Relaxed structures: Bi6WO12

In Bi6WO12, a fraction x of the Bi atoms was replaced by Sb. Every composition used one cell of 19 atoms with 6 of these sites, and the atoms and the lattice relaxed.

Bi6WO12 (R-3), relaxed in AM05 (VASP):
{"group": "R-3", "cell": {"a": 10.295, "c": 9.365}, "sites": [["Bi", "18f", 0.0462, 0.2459, 0.6549], ["O", "18f", 0.0383, 0.1717, 0.8845], ["O", "18f", 0.0398, 0.2081, 0.3915], ["W", "3a", 0, 0, 0]]}

Bi6WO12 (R-3), relaxed in r2SCAN+D3(BJ) (our DFT code):
{"group": "R-3", "cell": {"a": 10.374, "c": 9.319}, "sites": [["Bi", "18f", 0.0471, 0.2398, 0.6586], ["O", "18f", 0.0397, 0.2008, 0.3867], ["O", "18f", 0.042, 0.17, 0.8835], ["W", "3a", 0, 0, 0]]}

Bi6WO12 (R-3), relaxed in MS0 (VASP):
{"group": "R-3", "cell": {"a": 10.4, "c": 9.384}, "sites": [["Bi", "18f", 0.0459, 0.2402, 0.6584], ["O", "18f", 0.0392, 0.2031, 0.3883], ["O", "18f", 0.0393, 0.17, 0.8841], ["W", "3a", 0, 0, 0]]}

Bi5SbWO12 (P1), relaxed in PBEsol (our DFT code):
19
Lattice="3.0992 5.0803 3.0404 -6.0505 -0.1189 3.0955 2.9594 -5.0748 3.1656" pbc="T T T"
O 1.069 1.073 1.114
W -6.032 -0.128 3.096
Sb -2.054 0.685 3.113
Bi 0.44 -2.28 3.235
Bi 1.829 1.446 3.179
O -1.457 -1.179 3.553
O 1.961 -0.708 3.596
O -0.381 1.695 3.629
O 3.45 3.505 4.096
O 1.36 -4.617 4.292
O -1.501 4.474 5.03
O -3.487 -3.647 5.194
O 4.798 -1.091 5.166
O 0.383 -1.846 5.599
O 1.534 1.215 5.69
O -1.882 0.586 5.798
Bi -1.745 -1.558 6.139
Bi 2.221 -0.803 6.087
Bi -0.433 2.158 6.106

Bi3Sb3WO12 (R3), relaxed in PBEsol (our DFT code) (doubtful: two programs disagree under PBEsol):
{"group": "R3", "cell": {"a": 10.365, "c": 9.232}, "sites": [["Bi", "9b", 0.1467, 0.7204, 0.007], ["O", "9b", 0.0431, 0.2026, 0.3861], ["O", "9b", 0.0502, 0.1717, 0.8766], ["O", "9b", 0.1674, 0.1335, 0.1129], ["O", "9b", 0.1828, 0.7041, 0.2864], ["Sb", "9b", 0.0434, 0.2267, 0.6648], ["W", "3a", 0, 0, 0.9991]]}

Bi3Sb3WO12 (R3), relaxed in AM05 (VASP):
{"group": "R3", "cell": {"a": 10.398, "c": 9.239}, "sites": [["Bi", "9b", 0.1467, 0.7204, 0.0073], ["O", "9b", 0.0433, 0.2031, 0.3878], ["O", "9b", 0.0505, 0.1716, 0.8759], ["O", "9b", 0.1667, 0.1348, 0.1128], ["O", "9b", 0.183, 0.704, 0.2861], ["Sb", "9b", 0.0433, 0.2261, 0.6639], ["W", "3a", 0, 0, 0.9985]]}

Bi3Sb3WO12 (R3), relaxed in r2SCAN+D3(BJ) (our DFT code):
{"group": "R3", "cell": {"a": 10.482, "c": 9.243}, "sites": [["Bi", "9b", 0.1519, 0.721, 0.0053], ["O", "9b", 0.0433, 0.196, 0.3817], ["O", "9b", 0.0506, 0.1693, 0.8761], ["O", "9b", 0.1653, 0.1299, 0.1132], ["O", "9b", 0.183, 0.1455, 0.6214], ["Sb", "9b", 0.0442, 0.2215, 0.6684], ["W", "3a", 0, 0, 0.0014]]}

Bi3Sb3WO12 (R3), relaxed in MS0 (VASP):
{"group": "R3", "cell": {"a": 10.524, "c": 9.296}, "sites": [["Bi", "9b", 0.1515, 0.7201, 0.0046], ["O", "9b", 0.0431, 0.1979, 0.3841], ["O", "9b", 0.0498, 0.1693, 0.8761], ["O", "9b", 0.1651, 0.1321, 0.1125], ["O", "9b", 0.1835, 0.1468, 0.6215], ["Sb", "9b", 0.0432, 0.2214, 0.6678], ["W", "3a", 0, 0, 0]]}

BiSb5WO12 (P1), relaxed in PBEsol (our DFT code) (doubtful: two programs disagree under PBEsol):
19
Lattice="3.0937 5.063 3.1068 -6.1346 0.055 2.956 3.1965 -5.1244 3.116" pbc="T T T"
O -1.484 0.446 1.15
Sb 0.521 -2.114 3.042
Sb 1.657 1.374 3.028
Sb -1.973 0.69 3.101
O 1.821 -0.624 3.376
O -0.292 1.722 3.475
O -1.181 -1.142 3.555
O -4.985 1.248 4.026
O 3.531 3.583 4.216
O -3.334 -3.462 5.009
O 5.148 -1.113 5.164
O 0.547 -1.861 5.705
O -1.686 0.656 5.733
O 1.332 1.087 5.666
Bi -1.587 -1.515 6.033
Sb 2.123 -0.693 6.141
Sb -0.368 2.075 6.119
W 6.257 -0.073 6.221
O 1.647 -0.403 8.072

Sb6WO12 (R-3), relaxed in r2SCAN (our DFT code) (doubtful: two programs disagree under PBEsol):
{"group": "R-3", "cell": {"a": 10.839, "c": 9.273}, "sites": [["O", "18f", 0.038, 0.1754, 0.3726], ["O", "18f", 0.0415, 0.1611, 0.8813], ["Sb", "18f", 0.046, 0.2121, 0.6741], ["W", "3a", 0, 0, 0]]}

Sb6WO12 (R-3), relaxed in PBEsol (our DFT code) (doubtful: two programs disagree under PBEsol):
{"group": "R-3", "cell": {"a": 10.511, "c": 9.176}, "sites": [["O", "18f", 0.0393, 0.1842, 0.3766], ["O", "18f", 0.0451, 0.1677, 0.8809], ["Sb", "18f", 0.0476, 0.2216, 0.6689], ["W", "3a", 0, 0, 0]]}

Sb6WO12 (R-3), relaxed in AM05 (VASP):
{"group": "R-3", "cell": {"a": 10.663, "c": 9.203}, "sites": [["O", "18f", 0.0389, 0.1815, 0.3762], ["O", "18f", 0.0434, 0.1653, 0.8808], ["Sb", "18f", 0.0471, 0.2179, 0.6697], ["W", "3a", 0, 0, 0]]}

Sb6WO12 (R-3), relaxed in r2SCAN+D3(BJ) (our DFT code):
{"group": "R-3", "cell": {"a": 10.648, "c": 9.209}, "sites": [["O", "18f", 0.0389, 0.1787, 0.3738], ["O", "18f", 0.044, 0.1646, 0.8808], ["Sb", "18f", 0.0474, 0.2168, 0.6719], ["W", "3a", 0, 0, 0]]}

Sb6WO12 (R-3), relaxed in MS0 (VASP):
{"group": "R-3", "cell": {"a": 10.835, "c": 9.273}, "sites": [["O", "18f", 0.0382, 0.1769, 0.3739], ["O", "18f", 0.0428, 0.1624, 0.8811], ["Sb", "18f", 0.0462, 0.213, 0.673], ["W", "3a", 0, 0, 0]]}
